Relaxed structures: SiO2

In SiO2, every O atom was replaced by S or Se. Each began in the structure of SiO2, and the atoms and the lattice relaxed within its symmetry.

SiSe2 (I-42d), relaxed in LDA:
{"group": "I-42d", "cell": {"a": 5.666, "c": 9.086}, "sites": [["Se", "8d", 0.2425, 0.25, 0.125], ["Si", "4a", 0, 0, 0]]}
